Relaxed structures from a DFT study of Nb on In's site in In2O3 (Ia-3)

They can include metastable forms and reference structures, such as a clean host or a free molecule. Learned potentials proposed many of the starting structures, and made any amorphous part.

A periodic cell (In31NbO48, charge +2), relaxed in r2SCAN:
80
Lattice="0 0 -10.1568 0 10.1568 0 10.1568 0 0" pbc="T T T"
In 2.557 2.905 -10.125
O 8.809 8.895 -9.347
O 3.685 1.355 -9.197
O 6.514 3.749 -9.185
O 1.409 6.486 -9.185
O 9.348 1.348 -8.9
O 0.961 3.686 -8.804
O 8.804 6.097 -8.755
O 6.04 6.526 -8.829
O 4.054 8.752 -8.809
O 1.258 9.348 -8.81
O 6.485 0.974 -8.749
O 3.738 4.127 -8.721
In 5.09 2.562 -7.952
In 10.155 7.591 -7.948
In 2.903 0.033 -7.601
In 2.206 5.091 -7.597
In 7.272 5.101 -7.616
In 7.942 10.154 -7.594
In 0.032 2.559 -7.254
In 5.053 7.612 -7.276
O 1.354 0.963 -6.473
O 8.825 4.115 -6.527
O 3.732 6.056 -6.494
O 9.18 8.745 -6.487
O 6.405 9.181 -6.518
O 4.126 1.437 -6.42
O 6.055 3.665 -6.426
O 0.973 6.515 -6.41
O 8.751 1.35 -6.103
O 6.49 6.422 -6.059
O 1.437 3.739 -6.031
O 3.63 8.826 -6.044
In 5.077 -0.001 -5.081
In 10.155 -0.001 -5.081
In 2.561 2.207 -5.067
In 7.612 2.883 -5.104
In 5.077 5.078 -5.081
In 10.155 5.079 -5.081
In 2.542 7.272 -5.058
In 7.592 7.949 -5.093
O 6.524 1.329 -4.118
O 3.664 3.733 -4.103
O 8.717 6.418 -4.129
O 1.402 8.805 -4.063
O 9.18 3.641 -3.752
O 0.973 1.409 -3.672
O 6.422 4.1 -3.668
O 4.1 6.491 -3.736
O 6.029 8.719 -3.742
O 8.8 9.194 -3.688
O 3.747 0.974 -3.644
O 1.329 6.041 -3.634
In 5.1 2.543 -2.887
In 10.123 7.599 -2.905
In 7.949 5.066 -2.565
In 7.252 10.123 -2.56
In 2.21 10.154 -2.569
In 2.882 5.055 -2.547
In 10.154 2.565 -2.215
In 5.065 7.594 -2.21
O 6.097 1.403 -1.354
O 1.35 4.056 -1.407
O 6.417 6.03 -1.44
O 9.194 6.471 -1.357
O 3.672 9.182 -1.414
O 8.895 0.81 -1.35
O 4.114 3.631 -1.333
O 0.814 8.81 -1.264
O 8.745 3.671 -0.977
O 3.64 6.406 -0.978
O 6.471 8.802 -0.965
O 1.347 1.26 -0.81
Nb 0.001 0.005 0.001
In 7.588 2.211 -0.004
In 5.078 5.079 -0.003
In 10.155 5.078 -0.003
In 7.599 7.253 -0.036
In 2.563 7.944 -0.006
In 5.077 10.156 -0.003

A periodic cell (In31NbO48, charge +2), relaxed in r2SCAN:
80
Lattice="0 0 -10.1568 0 10.1568 0 10.1568 0 0" pbc="T T T"
O 6.504 3.731 -9.179
O 1.421 6.48 -9.169
O 8.78 8.812 -9.182
O 3.512 1.209 -9.037
O 9.181 1.417 -8.822
O 0.967 3.679 -8.818
O 6.038 6.505 -8.843
O 4.042 8.778 -8.762
O 6.379 0.969 -8.729
O 3.736 4.049 -8.729
O 8.808 6.041 -8.737
O 1.423 9.3 -8.634
In 5.108 2.56 -7.935
In 10.122 7.585 -7.936
In 7.957 -0.001 -7.62
In 2.204 5.078 -7.62
In 7.276 5.077 -7.62
Nb 2.867 10.155 -7.619
In 10.123 2.57 -7.302
In 5.107 7.596 -7.306
O 1.424 0.859 -6.605
O 4.044 1.376 -6.48
O 8.808 4.114 -6.502
O 3.736 6.107 -6.51
O 6.378 9.186 -6.51
O 6.037 3.65 -6.396
O 0.967 6.475 -6.422
O 9.18 8.739 -6.417
O 3.51 8.946 -6.204
O 8.781 1.342 -6.057
O 1.423 3.677 -6.07
O 6.504 6.424 -6.061
In 5.108 0.023 -5.073
In 7.636 2.889 -5.071
In 5.093 5.103 -5.064
In 10.154 5.064 -5.073
In 2.511 7.26 -5.081
In 7.616 7.948 -5.067
In 10.135 10.141 -5.053
In 2.551 2.222 -5.04
O 6.517 1.348 -4.117
O 3.67 3.754 -4.109
O 8.736 6.415 -4.113
O 1.443 8.816 -4.113
O 0.983 1.412 -3.769
O 4.095 6.535 -3.756
O 6.03 8.738 -3.751
O 3.751 0.964 -3.685
O 9.199 3.647 -3.741
O 6.426 4.115 -3.652
O 1.337 6.039 -3.657
O 8.813 9.173 -3.641
In 5.097 2.553 -2.882
In 0.004 7.608 -2.877
In 2.214 -0.001 -2.542
In 7.275 -0.001 -2.541
In 2.877 5.078 -2.542
In 7.971 5.078 -2.542
In 0.004 2.547 -2.207
In 5.097 7.602 -2.201
O 8.813 0.982 -1.441
O 1.337 4.116 -1.427
O 6.426 6.04 -1.431
O 3.751 9.192 -1.398
O 6.03 1.417 -1.332
O 4.095 3.621 -1.328
O 9.199 6.51 -1.342
O 0.982 8.743 -1.314
O 1.443 1.34 -0.969
O 8.737 3.74 -0.971
O 3.67 6.401 -0.975
O 6.516 8.807 -0.965
In 10.134 0.013 -0.03
In 7.616 2.208 -0.016
In 2.511 2.896 -0.003
In 5.093 5.052 -0.019
In 10.154 5.091 -0.01
In 7.635 7.265 -0.012
In 2.55 7.933 -0.043
In 5.107 10.133 -0.01

A periodic cell (In63NbO96, charge +2), relaxed in r2SCAN:
160
Lattice="-10.1568 -10.1568 0 -10.1568 0 -10.1568 0 -10.1568 -10.1568" pbc="T T T"
O -11.53 -11.504 -19.34
O -14.273 -13.822 -18.975
O -16.584 -16.285 -18.891
In -13.045 -15.236 -17.768
In -12.354 -10.156 -17.774
In -10.194 -7.59 -17.456
In -15.243 -12.698 -17.437
O -8.732 -9.296 -16.765
O -16.58 -14.285 -16.666
O -13.888 -11.129 -16.661
O -16.274 -18.936 -16.635
O -14.278 -16.673 -16.556
O -11.116 -11.572 -16.574
O -18.906 -16.644 -16.22
O -13.816 -13.895 -16.207
O -11.53 -8.808 -16.209
In -15.215 -20.286 -15.226
In -12.687 -17.428 -15.229
In -15.231 -15.223 -15.225
In -17.782 -13.043 -15.237
In -12.703 -12.358 -15.231
In -10.175 -10.17 -15.217
In -7.614 -7.94 -15.202
In -10.163 -5.085 -15.23
O -13.813 -18.966 -14.268
O -16.655 -16.574 -14.267
O -11.581 -13.893 -14.269
O -8.715 -11.49 -14.287
O -13.805 -8.815 -14.266
O -11.126 -16.661 -13.895
O -16.213 -13.81 -13.891
O -14.267 -11.578 -13.891
O -9.184 -8.739 -13.936
O -11.127 -6.511 -13.898
O -13.892 -16.202 -13.809
O -18.979 -14.271 -13.811
O -8.823 -14.264 -13.808
O -11.498 -11.129 -13.807
O -6.419 -9.192 -13.843
In -15.225 -17.764 -13.031
In -10.16 -12.699 -13.036
In -17.44 -15.237 -12.697
In -12.35 -15.235 -12.696
In -13.044 -10.155 -12.697
In -7.957 -10.161 -12.693
In -2.886 -10.158 -12.693
In -12.359 -5.079 -12.695
In -10.159 -17.769 -12.356
In -15.226 -12.706 -12.362
In -10.161 -7.615 -12.358
In -5.083 -12.697 -12.348
O -11.497 -19.339 -11.586
O -8.822 -16.205 -11.584
O -13.892 -14.268 -11.583
O -6.418 -11.126 -11.586
O -11.508 -9.181 -11.588
O -8.823 -6.042 -11.58
O -11.126 -13.81 -11.498
O -19.34 -11.573 -11.456
O -9.189 -11.577 -11.507
O -16.576 -11.122 -11.549
O -14.295 -8.738 -11.48
O -4.111 -8.735 -11.5
O -6.056 -6.506 -11.501
O -11.127 -3.648 -11.494
O -11.581 -16.577 -11.123
O -16.655 -13.898 -11.126
O -6.506 -13.908 -11.128
O -13.815 -11.504 -11.122
O -3.648 -11.498 -11.125
O -8.741 -8.811 -11.145
O -11.587 -6.416 -11.128
In -10.175 -20.299 -10.175
In -7.648 -17.425 -10.16
In -15.23 -15.248 -10.168
In -10.161 -15.227 -10.161
In -12.687 -13.041 -10.163
In -17.77 -12.376 -10.191
In -7.622 -12.356 -10.158
In -15.216 -10.184 -10.165
In -10.168 -10.156 -10.161
In -5.081 -10.155 -10.153
In -12.703 -7.955 -10.165
In -2.546 -7.954 -10.162
In -7.626 -7.271 -10.154
In -15.239 -5.09 -10.159
In -10.162 -5.072 -10.16
In -12.7 -2.885 -10.158
O -8.728 -13.904 -9.182
O -11.598 -11.492 -9.182
O -6.507 -8.809 -9.187
O -13.818 -6.429 -9.177
O -3.658 -6.418 -9.185
O -8.748 -3.669 -9.171
O -16.812 -8.956 -9.03
O -9.194 -16.662 -8.818
O -14.278 -13.797 -8.836
O -6.053 -11.581 -8.82
O -16.274 -11.536 -8.758
O -11.156 -8.73 -8.818
O -0.96 -8.741 -8.818
O -9.192 -6.479 -8.815
O -11.503 -14.267 -8.732
O -8.829 -11.128 -8.736
O -13.956 -9.191 -8.726
O -3.731 -9.184 -8.732
O -6.423 -6.029 -8.726
O -11.507 -4.112 -8.731
O -8.731 -0.859 -8.628
In -10.164 -12.699 -7.955
In -5.085 -7.616 -7.956
In -15.212 -7.601 -7.935
In -10.193 -2.565 -7.937
In -7.96 -15.247 -7.618
Nb -17.462 -10.157 -7.617
In -12.368 -10.157 -7.617
In -7.285 -10.156 -7.619
In -7.96 -5.066 -7.617
In -2.888 -5.077 -7.624
In -10.164 -7.615 -7.28
In -5.055 -2.556 -7.301
O -13.957 -11.123 -6.51
O -8.829 -9.186 -6.5
O -11.504 -6.048 -6.504
O -1.351 -6.044 -6.504
O -6.427 -4.028 -6.501
O -9.193 -13.834 -6.419
O -11.156 -11.584 -6.417
O -6.054 -8.733 -6.417
O -4.117 -6.49 -6.417
O -9.194 -3.651 -6.418
O -6.657 -1.201 -6.206
O -11.599 -8.823 -6.052
O -8.728 -6.41 -6.053
O -3.662 -3.727 -6.057
O -6.508 -11.505 -6.049
In -12.702 -12.359 -5.07
In -10.167 -10.157 -5.074
In -5.082 -10.158 -5.083
In -7.623 -7.957 -5.078
In -2.544 -7.272 -5.078
In -10.162 -5.086 -5.075
In -5.082 -5.066 -5.076
In -7.648 -2.889 -5.074
O -8.74 -11.502 -4.09
O -6.505 -6.406 -4.109
O -1.43 -3.741 -4.106
O -6.064 -3.623 -3.756
O -4.138 -1.417 -3.755
O -9.189 -8.735 -3.728
O -3.746 -6.045 -3.653
O -11.508 -11.131 -3.647
O -6.418 -9.188 -3.65
In -10.162 -12.698 -2.875
In -5.083 -7.616 -2.888
In -7.957 -10.153 -2.542
In -7.28 -5.079 -2.54
O -3.746 -4.111 -1.425
O -6.065 -6.535 -1.323
O -8.715 -8.822 -0.949

A periodic cell (In31NbO48, charge +2), relaxed in HSE06:
80
Lattice="0 0 -10.1568 0 10.1568 0 10.1568 0 0" pbc="T T T"
O 6.498 3.731 -9.177
O 1.418 6.481 -9.168
O 8.787 8.812 -9.18
O 3.51 1.2 -9.025
O 9.174 1.419 -8.821
O 0.967 3.686 -8.818
O 6.041 6.503 -8.839
O 4.044 8.786 -8.755
O 6.379 0.971 -8.731
O 3.732 4.044 -8.732
O 8.808 6.048 -8.738
O 1.437 9.304 -8.628
In 5.105 2.56 -7.935
In 10.129 7.59 -7.937
Nb 2.856 0 -7.621
In 7.962 0 -7.62
In 2.204 5.078 -7.62
In 7.276 5.077 -7.62
In 10.131 2.564 -7.303
In 5.106 7.595 -7.306
O 1.438 0.854 -6.61
O 4.045 1.368 -6.485
O 8.809 4.106 -6.503
O 3.733 6.112 -6.509
O 6.379 9.184 -6.509
O 6.04 3.652 -6.401
O 0.967 6.469 -6.422
O 9.174 8.736 -6.418
O 3.508 8.956 -6.217
O 8.787 1.343 -6.059
O 1.418 3.675 -6.072
O 6.5 6.423 -6.063
In 5.11 0.025 -5.073
In 7.633 2.887 -5.072
In 5.089 5.097 -5.066
In 10.152 5.063 -5.072
In 2.51 7.263 -5.084
In 7.615 7.945 -5.067
In 10.145 10.138 -5.063
In 2.549 2.217 -5.048
O 6.515 1.348 -4.112
O 3.667 3.748 -4.106
O 8.738 6.416 -4.108
O 1.44 8.811 -4.108
O 0.986 1.409 -3.771
O 4.092 6.531 -3.759
O 6.035 8.743 -3.751
O 3.749 0.966 -3.69
O 9.193 3.648 -3.74
O 6.423 4.11 -3.655
O 1.339 6.043 -3.66
O 8.817 9.174 -3.65
In 5.094 2.551 -2.878
In 0.003 7.609 -2.875
In 2.215 0 -2.542
In 7.281 -0.001 -2.541
In 2.879 5.078 -2.542
In 7.965 5.078 -2.542
In 0.003 2.546 -2.207
In 5.094 7.604 -2.205
O 8.817 0.981 -1.433
O 1.339 4.113 -1.422
O 6.424 6.046 -1.428
O 3.749 9.189 -1.394
O 6.035 1.412 -1.333
O 4.092 3.624 -1.325
O 9.194 6.507 -1.343
O 0.985 8.746 -1.312
O 1.441 1.344 -0.976
O 8.737 3.74 -0.975
O 3.667 6.408 -0.978
O 6.513 8.807 -0.97
In 10.145 0.017 -0.019
In 7.616 2.209 -0.015
In 2.509 2.892 0.001
In 5.089 5.058 -0.017
In 10.152 5.092 -0.011
In 7.633 7.269 -0.011
In 2.55 7.939 -0.035
In 5.109 10.131 -0.01

A periodic cell (In31NbO48, charge +1, net moment 1 μB), relaxed in HSE06:
80
Lattice="0 0 -10.1568 0 10.1568 0 10.1568 0 0" pbc="T T T"
O 6.501 3.732 -9.178
O 1.418 6.483 -9.167
O 8.79 8.812 -9.18
O 3.509 1.204 -9.029
O 9.178 1.415 -8.821
O 0.968 3.683 -8.818
O 6.04 6.505 -8.84
O 4.042 8.786 -8.758
O 6.38 0.972 -8.731
O 3.734 4.045 -8.732
O 8.806 6.044 -8.739
O 1.435 9.306 -8.627
In 5.109 2.561 -7.936
In 10.123 7.583 -7.934
Nb 2.871 -0.001 -7.62
In 2.203 5.078 -7.62
In 7.276 5.077 -7.62
In 7.959 10.156 -7.62
In 10.124 2.571 -7.305
In 5.109 7.595 -7.305
O 1.435 0.855 -6.612
O 4.041 1.372 -6.483
O 8.806 4.11 -6.501
O 3.734 6.112 -6.508
O 6.378 9.184 -6.507
O 6.039 3.65 -6.399
O 0.967 6.47 -6.422
O 9.178 8.739 -6.418
O 3.505 8.951 -6.215
O 8.79 1.342 -6.059
O 1.419 3.673 -6.072
O 6.502 6.423 -6.063
In 5.109 0.022 -5.071
In 7.635 2.887 -5.072
In 5.091 5.101 -5.065
In 10.152 5.064 -5.073
In 2.508 7.258 -5.079
In 7.615 7.946 -5.068
In 10.138 10.137 -5.054
In 2.551 2.222 -5.04
O 6.514 1.349 -4.115
O 3.67 3.751 -4.106
O 8.738 6.416 -4.109
O 1.441 8.812 -4.11
O 0.985 1.409 -3.771
O 4.092 6.531 -3.756
O 3.75 0.965 -3.69
O 9.195 3.65 -3.74
O 6.426 4.111 -3.656
O 1.335 6.041 -3.658
O 6.034 8.739 -3.75
O 8.813 9.171 -3.645
In 5.095 2.552 -2.88
In 0.002 7.608 -2.874
In 2.876 5.078 -2.542
In 7.968 5.078 -2.542
In 2.215 10.156 -2.542
In 7.277 10.156 -2.541
In 0.003 2.547 -2.208
In 5.096 7.603 -2.203
O 8.813 0.985 -1.438
O 1.336 4.115 -1.425
O 6.426 6.043 -1.427
O 3.75 9.189 -1.395
O 6.034 1.415 -1.334
O 4.092 3.624 -1.328
O 9.195 6.506 -1.343
O 0.985 8.746 -1.311
O 1.442 1.343 -0.974
O 8.738 3.74 -0.975
O 3.671 6.404 -0.977
O 6.514 8.806 -0.967
In 10.138 0.018 -0.029
In 7.616 2.209 -0.015
In 2.509 2.898 -0.004
In 5.092 5.055 -0.018
In 10.152 5.091 -0.01
In 7.635 7.268 -0.011
In 2.552 7.933 -0.042
In 5.11 10.135 -0.013

A periodic cell (In31NbO48, charge +2), relaxed in DD-RSH-CAM:
80
Lattice="0 0 -10.1568 0 10.1568 0 10.1568 0 0" pbc="T T T"
O 6.492 3.729 -9.176
O 1.412 6.487 -9.168
O 8.797 8.809 -9.179
O 3.516 1.2 -9.017
O 9.171 1.415 -8.817
O 0.967 3.694 -8.814
O 6.042 6.498 -8.832
O 6.383 0.972 -8.737
O 3.727 4.041 -8.737
O 8.804 6.052 -8.743
O 4.044 8.797 -8.749
O 1.453 9.308 -8.628
In 5.106 2.562 -7.938
In 10.13 7.59 -7.937
Nb 2.865 0 -7.621
In 7.967 -0.001 -7.62
In 2.199 5.078 -7.62
In 7.276 5.077 -7.62
In 10.131 2.565 -7.303
In 5.107 7.593 -7.302
O 1.454 0.849 -6.61
O 4.045 1.357 -6.491
O 8.804 4.103 -6.498
O 3.728 6.115 -6.503
O 6.382 9.183 -6.502
O 6.042 3.657 -6.408
O 0.967 6.462 -6.425
O 9.171 8.74 -6.423
O 3.513 8.956 -6.225
O 8.797 1.346 -6.061
O 1.412 3.67 -6.071
O 6.492 6.426 -6.064
In 5.113 0.025 -5.069
In 7.633 2.888 -5.072
In 5.088 5.095 -5.067
In 10.149 5.063 -5.072
In 2.506 7.259 -5.083
In 7.616 7.945 -5.067
In 10.147 10.135 -5.065
In 2.548 2.214 -5.048
O 6.508 1.353 -4.109
O 3.671 3.742 -4.103
O 8.742 6.419 -4.105
O 1.434 8.805 -4.104
O 0.987 1.402 -3.769
O 4.089 6.524 -3.756
O 3.745 0.968 -3.697
O 9.19 3.655 -3.736
O 6.426 4.107 -3.661
O 1.341 6.043 -3.666
O 6.039 8.749 -3.746
O 8.813 9.173 -3.658
In 5.093 2.552 -2.878
In 0.001 7.608 -2.876
In 2.212 0 -2.542
In 7.282 -0.001 -2.541
In 2.878 5.078 -2.542
In 7.965 5.078 -2.542
In 0.001 2.547 -2.207
In 5.093 7.604 -2.205
O 8.814 0.983 -1.425
O 1.341 4.112 -1.417
O 6.426 6.048 -1.421
O 3.744 9.187 -1.387
O 6.039 1.406 -1.337
O 4.089 3.632 -1.327
O 9.19 6.5 -1.346
O 0.987 8.754 -1.314
O 1.435 1.35 -0.979
O 8.742 3.736 -0.978
O 3.671 6.413 -0.98
O 6.507 8.802 -0.973
In 10.148 0.021 -0.017
In 7.616 2.21 -0.015
In 2.505 2.896 0
In 5.088 5.061 -0.017
In 10.149 5.092 -0.011
In 7.633 7.268 -0.011
In 2.548 7.941 -0.036
In 5.112 10.131 -0.014

A periodic cell (In31NbO48, charge +1, net moment 1 μB), relaxed in DD-RSH-CAM:
80
Lattice="0 0 -10.1568 0 10.1568 0 10.1568 0 0" pbc="T T T"
O 6.492 3.731 -9.178
O 1.411 6.49 -9.166
O 8.803 8.809 -9.179
O 3.515 1.2 -9.019
O 9.171 1.416 -8.818
O 0.965 3.696 -8.816
O 6.042 6.499 -8.833
O 4.049 8.795 -8.752
O 6.384 0.975 -8.739
O 3.728 4.04 -8.737
O 8.802 6.049 -8.744
O 1.453 9.311 -8.628
In 5.107 2.561 -7.938
In 10.125 7.585 -7.934
Nb 2.87 0 -7.621
In 2.202 5.078 -7.62
In 7.274 5.077 -7.62
In 7.965 10.156 -7.62
In 10.127 2.569 -7.305
In 5.108 7.594 -7.303
O 1.452 0.848 -6.611
O 4.047 1.363 -6.488
O 8.802 4.104 -6.497
O 3.728 6.117 -6.502
O 6.383 9.181 -6.5
O 6.041 3.656 -6.407
O 0.965 6.457 -6.424
O 9.171 8.738 -6.421
O 3.511 8.955 -6.226
O 8.803 1.345 -6.06
O 1.411 3.667 -6.072
O 6.493 6.424 -6.064
In 5.114 0.026 -5.069
In 7.634 2.886 -5.072
In 5.088 5.095 -5.066
In 10.148 5.061 -5.07
In 2.503 7.256 -5.081
In 7.614 7.944 -5.066
In 10.145 10.132 -5.062
In 2.549 2.214 -5.047
O 6.51 1.353 -4.11
O 3.671 3.742 -4.104
O 8.742 6.418 -4.105
O 1.433 8.803 -4.103
O 0.988 1.401 -3.77
O 4.088 6.522 -3.754
O 3.746 0.967 -3.697
O 9.188 3.655 -3.737
O 6.426 4.107 -3.662
O 1.339 6.042 -3.664
O 6.039 8.748 -3.745
O 8.814 9.17 -3.655
In 5.094 2.553 -2.878
In 0.001 7.608 -2.872
In 2.214 -0.001 -2.541
In 7.284 -0.001 -2.541
In 2.877 5.078 -2.542
In 7.963 5.078 -2.542
In 0.001 2.548 -2.21
In 5.094 7.602 -2.205
O 8.813 0.986 -1.427
O 1.339 4.114 -1.417
O 6.427 6.048 -1.421
O 3.747 9.187 -1.388
O 6.038 1.405 -1.339
O 4.088 3.632 -1.329
O 9.188 6.501 -1.346
O 0.988 8.755 -1.311
O 1.434 1.353 -0.981
O 8.742 3.737 -0.979
O 3.672 6.413 -0.979
O 6.51 8.803 -0.972
In 10.145 0.024 -0.021
In 7.615 2.211 -0.017
In 2.503 2.9 -0.002
In 5.088 5.06 -0.017
In 10.148 5.094 -0.013
In 7.634 7.269 -0.011
In 2.551 7.941 -0.036
In 5.114 10.13 -0.014
